Relaxed structures: MgTiRhAl

In MgTiRhAl, every Al atom was replaced by Ga, In or Tl. Each began in the structure of MgTiRhAl, and the atoms and the lattice relaxed within its symmetry.

MgTiRhAl (F-43m), relaxed in PBEsol (VASP):
{"group": "F-43m", "cell": {"a": 6.202}, "sites": [["Al", "4d", 0.25, 0.25, 0.75], ["Mg", "4a", 0, 0, 0], ["Rh", "4b", 0, 0, 0.5], ["Ti", "4c", 0.25, 0.25, 0.25]]}

MgTiRhAl (F-43m), relaxed in MS1 (VASP):
{"group": "F-43m", "cell": {"a": 6.239}, "sites": [["Al", "4d", 0.25, 0.25, 0.75], ["Mg", "4a", 0, 0, 0], ["Rh", "4b", 0, 0, 0.5], ["Ti", "4c", 0.25, 0.25, 0.25]]}

MgTiRhAl (F-43m), relaxed in HSE06 (VASP):
{"group": "F-43m", "cell": {"a": 6.2}, "sites": [["Al", "4d", 0.25, 0.25, 0.75], ["Mg", "4a", 0, 0, 0], ["Rh", "4b", 0, 0, 0.5], ["Ti", "4c", 0.25, 0.25, 0.25]]}

MgTiRhAl (F-43m), relaxed in optB88-vdW (SIESTA):
{"group": "F-43m", "cell": {"a": 6.278}, "sites": [["Al", "4d", 0.25, 0.25, 0.75], ["Mg", "4a", 0, 0, 0], ["Rh", "4b", 0, 0, 0.5], ["Ti", "4c", 0.25, 0.25, 0.25]]}

MgTiRhGa (F-43m), relaxed in PBEsol (VASP):
{"group": "F-43m", "cell": {"a": 6.173}, "sites": [["Ga", "4d", 0.25, 0.25, 0.75], ["Mg", "4a", 0, 0, 0], ["Rh", "4b", 0, 0, 0.5], ["Ti", "4c", 0.25, 0.25, 0.25]]}

MgTiRhGa (F-43m), relaxed in MS1 (VASP):
{"group": "F-43m", "cell": {"a": 6.208}, "sites": [["Ga", "4d", 0.25, 0.25, 0.75], ["Mg", "4a", 0, 0, 0], ["Rh", "4b", 0, 0, 0.5], ["Ti", "4c", 0.25, 0.25, 0.25]]}

MgTiRhGa (F-43m), relaxed in HSE06 (VASP):
{"group": "F-43m", "cell": {"a": 6.187}, "sites": [["Ga", "4d", 0.25, 0.25, 0.75], ["Mg", "4a", 0, 0, 0], ["Rh", "4b", 0, 0, 0.5], ["Ti", "4c", 0.25, 0.25, 0.25]]}

MgTiRhGa (F-43m), relaxed in optB88-vdW (SIESTA):
{"group": "F-43m", "cell": {"a": 6.256}, "sites": [["Ga", "4d", 0.25, 0.25, 0.75], ["Mg", "4a", 0, 0, 0], ["Rh", "4b", 0, 0, 0.5], ["Ti", "4c", 0.25, 0.25, 0.25]]}

MgTiRhIn (F-43m), relaxed in PBEsol (VASP):
{"group": "F-43m", "cell": {"a": 6.392}, "sites": [["In", "4d", 0.25, 0.25, 0.75], ["Mg", "4a", 0, 0, 0], ["Rh", "4b", 0, 0, 0.5], ["Ti", "4c", 0.25, 0.25, 0.25]]}

MgTiRhIn (F-43m), relaxed in MS1 (VASP):
{"group": "F-43m", "cell": {"a": 6.427}, "sites": [["In", "4d", 0.25, 0.25, 0.75], ["Mg", "4a", 0, 0, 0], ["Rh", "4b", 0, 0, 0.5], ["Ti", "4c", 0.25, 0.25, 0.25]]}

MgTiRhIn (F-43m), relaxed in HSE06 (VASP):
{"group": "F-43m", "cell": {"a": 6.404}, "sites": [["In", "4d", 0.25, 0.25, 0.75], ["Mg", "4a", 0, 0, 0], ["Rh", "4b", 0, 0, 0.5], ["Ti", "4c", 0.25, 0.25, 0.25]]}

MgTiRhIn (F-43m), relaxed in optB88-vdW (SIESTA):
{"group": "F-43m", "cell": {"a": 6.482}, "sites": [["In", "4d", 0.25, 0.25, 0.75], ["Mg", "4a", 0, 0, 0], ["Rh", "4b", 0, 0, 0.5], ["Ti", "4c", 0.25, 0.25, 0.25]]}

MgTiRhTl (F-43m), relaxed in PBEsol (VASP):
{"group": "F-43m", "cell": {"a": 6.44}, "sites": [["Mg", "4a", 0, 0, 0], ["Rh", "4b", 0, 0, 0.5], ["Ti", "4c", 0.25, 0.25, 0.25], ["Tl", "4d", 0.25, 0.25, 0.75]]}

MgTiRhTl (F-43m), relaxed in MS1 (VASP):
{"group": "F-43m", "cell": {"a": 6.467}, "sites": [["Mg", "4a", 0, 0, 0], ["Rh", "4b", 0, 0, 0.5], ["Ti", "4c", 0.25, 0.25, 0.25], ["Tl", "4d", 0.25, 0.25, 0.75]]}

MgTiRhTl (F-43m), relaxed in HSE06 (VASP):
{"group": "F-43m", "cell": {"a": 6.45}, "sites": [["Mg", "4a", 0, 0, 0], ["Rh", "4b", 0, 0, 0.5], ["Ti", "4c", 0.25, 0.25, 0.25], ["Tl", "4d", 0.25, 0.25, 0.75]]}

MgTiRhTl (F-43m), relaxed in optB88-vdW (SIESTA):
{"group": "F-43m", "cell": {"a": 6.54}, "sites": [["Mg", "4a", 0, 0, 0], ["Rh", "4b", 0, 0, 0.5], ["Ti", "4c", 0.25, 0.25, 0.25], ["Tl", "4d", 0.25, 0.25, 0.75]]}

MgTiRhIn (F-43m), held on the lattice of MgTiRhAl, relaxed in r2SCAN (VASP):
{"group": "F-43m", "cell": {"a": 6.226}, "sites": [["In", "4d", 0.25, 0.25, 0.75], ["Mg", "4a", 0, 0, 0], ["Rh", "4b", 0, 0, 0.5], ["Ti", "4c", 0.25, 0.25, 0.25]]}

MgTiRhIn (F-43m), held on the lattice of MgTiRhAl, relaxed in PBEsol (VASP):
{"group": "F-43m", "cell": {"a": 6.202}, "sites": [["In", "4d", 0.25, 0.25, 0.75], ["Mg", "4a", 0, 0, 0], ["Rh", "4b", 0, 0, 0.5], ["Ti", "4c", 0.25, 0.25, 0.25]]}

MgTiRhIn (F-43m), held on the lattice of MgTiRhAl, relaxed in MS1 (VASP):
{"group": "F-43m", "cell": {"a": 6.238}, "sites": [["In", "4d", 0.25, 0.25, 0.75], ["Mg", "4a", 0, 0, 0], ["Rh", "4b", 0, 0, 0.5], ["Ti", "4c", 0.25, 0.25, 0.25]]}

MgTiRhIn (F-43m), held on the lattice of MgTiRhAl, relaxed in HSE06 (VASP):
{"group": "F-43m", "cell": {"a": 6.2}, "sites": [["In", "4d", 0.25, 0.25, 0.75], ["Mg", "4a", 0, 0, 0], ["Rh", "4b", 0, 0, 0.5], ["Ti", "4c", 0.25, 0.25, 0.25]]}

MgTiRhIn (F-43m), held on the lattice of MgTiRhAl, relaxed in optB88-vdW (SIESTA):
{"group": "F-43m", "cell": {"a": 6.278}, "sites": [["In", "4d", 0.25, 0.25, 0.75], ["Mg", "4a", 0, 0, 0], ["Rh", "4b", 0, 0, 0.5], ["Ti", "4c", 0.25, 0.25, 0.25]]}
